Computed properties of Sb4NCl (P3m1)

Sb4NCl was derived from Bi4NI (P3m1; itself made from Bi2Se by substitution) by replacing Bi by As, then replacing As by Sb, then replacing I by Cl.

Method
Structure relaxed by rev-vdW-DF2 in the program VASP.

Computing times, on virtual CPUs of a shared server
Method | k-points | One run
rev-vdW-DF2 (VASP) | 9×9×1 | 3.4 min on 8 CPUs
One run is the wall time to compute the 12-atom cell from scratch, at fixed geometry with those k-points, plus any analysis of its bands, orbitals and charges, which differs between methods.

A machine-learned potential finds that this structure, once disturbed, distorts and gains at least 146 meV per atom. The density of states is a broadened average over interpolated bands, and can be 20% or more from the value at the Fermi level itself.

Structure
The crystal is trigonal (P3m1). Its primitive cell in POSCAR format:
Sb4NCl
1.0
3.789 0 0
-1.8945 3.2813 0
0 0 23.5381
N Cl Sb
2 2 8
Direct
0.6667 0.3333 0.2337
0 0 0.6387
0.3333 0.6667 0.7651
0 0 0.3582
0.3333 0.6667 0.5502
0.6667 0.3333 0.4699
0.3333 0.6667 0.2726
0.6667 0.3333 0.6756
0.3333 0.6667 0.07
0.6667 0.3333 0.9475
0 0 0.1503
0 0 0.8682

Stability
In rev-vdW-DF2 it is unstable against its elements.

Properties
Formation energy (eV/atom): rev-vdW-DF2 gives 0.146
Volume per atom (Å³): rev-vdW-DF2 gives 24.39
Density of states within 0.4 eV of E_F (states/eV per atom): rev-vdW-DF2 gives 0.36

It has no band gap in rev-vdW-DF2, and the states at the Fermi level are mainly Sb p and N p.